Relaxed structures: Bi2Si3O9

In Bi2Si3O9, one Bi atom in 4 was replaced by Li, V or Co. All runs used one cell of 28 atoms, in which the atoms and the lattice relaxed.

Li substituting for Bi in Bi2Si3O9 (P63/m), 1 in 4, relaxed in r2SCAN (VASP):
28
Lattice="6.7088 -0.0538 0.0229 -3.4009 5.835 -0.0226 0.0345 -0.0193 9.8203" pbc="T T T"
O 2.508 0.309 1.007
O 5.107 1.923 1.057
O 2.44 3.211 1.167
Si 1.698 0.276 2.418
Si 5.597 1.211 2.429
O -2.388 4.631 2.431
O 1.826 5.458 2.393
O 0.515 1.39 2.461
Si 2.761 4.117 2.455
O 2.64 0.335 3.721
O 5.098 1.98 3.763
O 2.353 3.396 3.847
Bi 0.036 3.833 4.792
Bi 3.364 1.872 5.071
O 1.039 2.332 6.041
O 0.8 5.545 6.025
O -1.825 3.615 6.054
O 1.55 0.017 7.335
Si 0.857 1.492 7.415
Si -2.441 4.34 7.362
O 2.647 4.418 7.383
Si 1.631 5.687 7.414
O 5.963 1.188 7.579
O 4.016 0.002 8.713
O 1.617 2.205 8.662
O 4.611 3.485 8.772
Bi 3.422 1.878 9.72
Li -0.565 4.508 9.731

Li substituting for Bi in Bi2Si3O9 (P63/m), 1 in 4, relaxed in PBEsol (VASP):
28
Lattice="6.6958 -0.0536 0.0206 -3.3943 5.819 -0.02 0.0307 -0.0168 9.9154" pbc="T T T"
O 2.521 0.28 1.02
O 5.116 1.968 1.073
O 2.393 3.196 1.175
Si 1.707 0.252 2.439
Si 5.6 1.235 2.448
O 1.803 5.466 2.4
O 0.54 1.394 2.489
Si 2.726 4.109 2.468
O -2.393 4.593 2.452
O 2.657 0.283 3.752
O 5.119 2.014 3.797
O 2.292 3.395 3.87
Bi 0.029 3.825 4.863
Bi 3.352 1.869 5.089
O 1.079 2.32 6.1
O -1.852 3.565 6.123
O 0.776 5.578 6.091
O 1.563 0 7.401
Si -2.454 4.312 7.44
O 2.614 4.404 7.447
Si 0.877 1.485 7.488
Si 1.618 5.697 7.489
O 5.957 1.213 7.65
O 4.007 0.007 8.806
O 1.615 2.204 8.753
O 4.595 3.476 8.863
Bi 3.415 1.874 9.829
Li -0.559 4.474 9.825

V substituting for Bi in Bi2Si3O9 (P63/m), 1 in 4, spin-polarized, relaxed in r2SCAN (VASP):
{"group": "P3", "cell": {"a": 6.707, "c": 9.567}, "sites": [["Bi", "1b", "1/3", "2/3", 0.4698], ["Bi", "1c", "2/3", "1/3", 0.5261], ["Bi", "1c", "2/3", "1/3", 0.9807], ["O", "3d", 0.0428, 0.7975, 0.2467], ["O", "3d", 0.0769, 0.6585, 0.6123], ["O", "3d", 0.0911, 0.6685, 0.8966], ["O", "3d", 0.2525, 0.0602, 0.7555], ["O", "3d", 0.4144, 0.0672, 0.3901], ["O", "3d", 0.4162, 0.0477, 0.108], ["Si", "3d", 0.0691, 0.7843, 0.7535], ["Si", "3d", 0.2783, 0.0492, 0.2468], ["V", "1b", "1/3", "2/3", 0.9955]]}

V substituting for Bi in Bi2Si3O9 (P63/m), 1 in 4, spin-polarized, relaxed in PBEsol (VASP):
{"group": "P3", "cell": {"a": 6.672, "c": 9.632}, "sites": [["Bi", "1b", "1/3", "2/3", 0.4692], ["Bi", "1c", "2/3", "1/3", 0.5257], ["Bi", "1c", "2/3", "1/3", 0.9806], ["O", "3d", 0.0401, 0.7928, 0.2466], ["O", "3d", 0.0724, 0.6532, 0.6128], ["O", "3d", 0.0895, 0.6648, 0.8976], ["O", "3d", 0.2556, 0.0599, 0.7567], ["O", "3d", 0.4152, 0.0413, 0.1064], ["O", "3d", 0.4153, 0.062, 0.3893], ["Si", "3d", 0.0683, 0.7817, 0.7541], ["Si", "3d", 0.2788, 0.0458, 0.246], ["V", "1b", "1/3", "2/3", 0.9958]]}

Co substituting for Bi in Bi2Si3O9 (P63/m), 1 in 4, spin-polarized, relaxed in r2SCAN (VASP):
{"group": "P3", "cell": {"a": 6.831, "c": 9.506}, "sites": [["Bi", "1b", "1/3", "2/3", 0.4681], ["Bi", "1c", "2/3", "1/3", 0.5257], ["Bi", "1c", "2/3", "1/3", 0.9885], ["Co", "1b", "1/3", "2/3", 0.9612], ["O", "3d", 0.05, 0.806, 0.2558], ["O", "3d", 0.0809, 0.6607, 0.611], ["O", "3d", 0.0902, 0.6758, 0.8951], ["O", "3d", 0.2473, 0.0586, 0.7508], ["O", "3d", 0.4134, 0.0696, 0.1112], ["O", "3d", 0.4153, 0.0718, 0.3941], ["Si", "3d", 0.067, 0.7877, 0.7488], ["Si", "3d", 0.2768, 0.0574, 0.2521]]}

Co substituting for Bi in Bi2Si3O9 (P63/m), 1 in 4, spin-polarized, relaxed in PBEsol (VASP):
{"group": "P3", "cell": {"a": 6.804, "c": 9.591}, "sites": [["Bi", "1b", "1/3", "2/3", 0.4679], ["Bi", "1c", "2/3", "1/3", 0.5253], ["Bi", "1c", "2/3", "1/3", 0.9901], ["Co", "1b", "1/3", "2/3", 0.9599], ["O", "3d", 0.0486, 0.8023, 0.257], ["O", "3d", 0.0757, 0.6547, 0.6109], ["O", "3d", 0.0862, 0.6706, 0.8947], ["O", "3d", 0.2497, 0.0569, 0.7509], ["O", "3d", 0.4126, 0.0655, 0.1109], ["O", "3d", 0.4167, 0.0669, 0.3938], ["Si", "3d", 0.0647, 0.7843, 0.7485], ["Si", "3d", 0.2776, 0.0554, 0.2522]]}
